Relaxed structures: Na2ZnBr4

Biaxial strain was applied to Na2ZnBr4 in the (001) plane. Positive strain is tensile. The atoms and the rest of the lattice relaxed, so that the only stress is the imposed one.

Na2ZnBr4 (Pnma), -1.6% biaxial strain in the (001) plane, relaxed in PBEsol (VASP):
{"group": "Pnma", "cell": {"a": 14.192, "b": 8.389, "c": 6.782}, "sites": [["Br", "4c", 0.066, 0.25, 0.2622], ["Br", "4c", 0.0912, 0.75, 0.2453], ["Br", "8d", 0.168, 0.5235, 0.7464], ["Na", "4a", 0, 0, 0], ["Na", "4c", 0.2313, 0.25, 0.5114], ["Zn", "4c", 0.0908, 0.75, 0.5961]]}

Na2ZnBr4 (Pnma), -0.8% biaxial strain in the (001) plane, relaxed in PBEsol (VASP):
{"group": "Pnma", "cell": {"a": 14.308, "b": 8.457, "c": 6.74}, "sites": [["Br", "4c", 0.065, 0.25, 0.2629], ["Br", "4c", 0.0916, 0.75, 0.2429], ["Br", "8d", 0.1676, 0.5247, 0.7458], ["Na", "4a", 0, 0, 0], ["Na", "4c", 0.2308, 0.25, 0.5113], ["Zn", "4c", 0.0909, 0.75, 0.596]]}

Na2ZnBr4 (Pnma), +0.8% biaxial strain in the (001) plane, relaxed in PBEsol (VASP):
{"group": "Pnma", "cell": {"a": 14.539, "b": 8.594, "c": 6.66}, "sites": [["Br", "4c", 0.0629, 0.25, 0.2644], ["Br", "4c", 0.0924, 0.75, 0.2385], ["Br", "8d", 0.1669, 0.5271, 0.7446], ["Na", "4a", 0, 0, 0], ["Na", "4c", 0.23, 0.25, 0.511], ["Zn", "4c", 0.0912, 0.75, 0.5959]]}

Na2ZnBr4 (Pnma), +1.6% biaxial strain in the (001) plane, relaxed in PBEsol (VASP):
{"group": "Pnma", "cell": {"a": 14.654, "b": 8.662, "c": 6.62}, "sites": [["Br", "4c", 0.0619, 0.25, 0.2651], ["Br", "4c", 0.0927, 0.75, 0.2363], ["Br", "8d", 0.1666, 0.5283, 0.744], ["Na", "4a", 0, 0, 0], ["Na", "4c", 0.2296, 0.25, 0.5106], ["Zn", "4c", 0.0915, 0.75, 0.5958]]}

Na2ZnBr4 (Pnma), +1.6% biaxial strain in the (001) plane, other dimensions held, relaxed in PBEsol (VASP):
{"group": "Pnma", "cell": {"a": 14.654, "b": 8.662, "c": 6.699}, "sites": [["Br", "4c", 0.0617, 0.25, 0.265], ["Br", "4c", 0.0927, 0.75, 0.2393], ["Br", "8d", 0.1663, 0.5286, 0.7436], ["Na", "4a", 0, 0, 0], ["Na", "4c", 0.2298, 0.25, 0.5099], ["Zn", "4c", 0.0914, 0.75, 0.5952]]}
